Sc5OsPd4 (P4/mmm)

This crystal was built from Sc5RuPd4 (P4/mmm) by replacing Ru by Os.

Structure relaxed by r2SCAN in our DFT code. Relaxed separately: the hybrid HSE06 (our DFT code), PBEsol (our DFT code) and the machine-learned potential SevenNet-l3i5.

Computing times, on virtual CPUs of a shared AMD EPYC server
Method | k-points | One run
r2SCAN (our DFT code) | 10×10×2 | 52 s on 1 CPU
r2SCAN (VASP) | 10×10×2 | not given
PBEsol (our DFT code) | 10×10×2 | 39 s on 1 CPU
r2SCAN+SOC (VASP) | 10×10×2 | not given
r2SCAN+rVV10 (our DFT code) | 10×10×2 | 39 s on 1 CPU
MS0 (VASP) | 10×10×2 | not given
HISS (our DFT code) | 10×10×2 | 38 s on 8 CPUs
HSE06 (our DFT code) | 10×10×2 | 37 s on 8 CPUs
SevenNet-l3i5 | n/a | under 1 s on 1 CPU
PBEsol+DMFT (w2dynamics) | 10×10×2 | not given
One run is the wall time to compute the 10-atom cell from scratch, at fixed geometry with those k-points, plus any analysis of its bands, orbitals and charges, which differs between methods. DMFT's k-points and times are for primitive cells, which can have fewer atoms, and one run covers its bands and all the iterations of its loop.

HSE06 tends to make a metal's bands too wide and its moments too large, so a GGA is often nearer to measurement. The density of states is a broadened average over interpolated bands, and can be 20% or more from the value at the Fermi level itself.

The crystal is tetragonal (P4/mmm). Its primitive cell in extended XYZ format, in Å:
10
Lattice="3.2627 0 0 0 3.2627 0 0 0 16.486" pbc="T T T"
Sc 0 0 0
Sc 0 0 3.334
Sc 0 0 13.152
Sc 0 0 6.711
Sc 0 0 9.775
Os 1.631 1.631 8.243
Pd 1.631 1.631 1.683
Pd 1.631 1.631 14.803
Pd 1.631 1.631 4.966
Pd 1.631 1.631 11.52

Formation energy (eV/atom): r2SCAN gives −0.872, HSE06 gives −0.979, PBEsol gives −0.820, SevenNet-l3i5 gives −0.860
Volume per atom (Å³): r2SCAN gives 17.55, HSE06 gives 17.64, PBEsol gives 17.12, SevenNet-l3i5 gives 17.90
Bulk modulus (GPa): r2SCAN gives 129, HSE06 gives 126, PBEsol gives 134, SevenNet-l3i5 gives 128
Density of states at E_F (states/eV per atom): r2SCAN gives 0.48, HSE06 gives 0.41, PBEsol gives 0.52
Shear modulus (GPa): r2SCAN gives 51, PBEsol gives 53, SevenNet-l3i5 gives 26
Debye temperature from elasticity (K): r2SCAN gives 327, PBEsol gives 329, SevenNet-l3i5 gives 233
Highest phonon at Γ (cm⁻¹): HSE06 gives 330, PBEsol gives 318, SevenNet-l3i5 gives 262

It has no band gap in r2SCAN. It has none in HISS or HSE06 either. Dynamical mean-field theory (PBEsol+DMFT in w2dynamics; U = 5.1 eV and J = 0.7 eV on Pd d) describes the paramagnet at 600 K. Such results depend on U and J. The paramagnet is a Fermi liquid. It has a mass enhancement of 1.0 and no large unscreened d moment.

At 0 K, PBEsol finds no imaginary vibration at the zone centre, though SevenNet-l3i5 finds it unstable, with imaginary vibration in a supercell of 40 atoms (down to 40i cm⁻¹).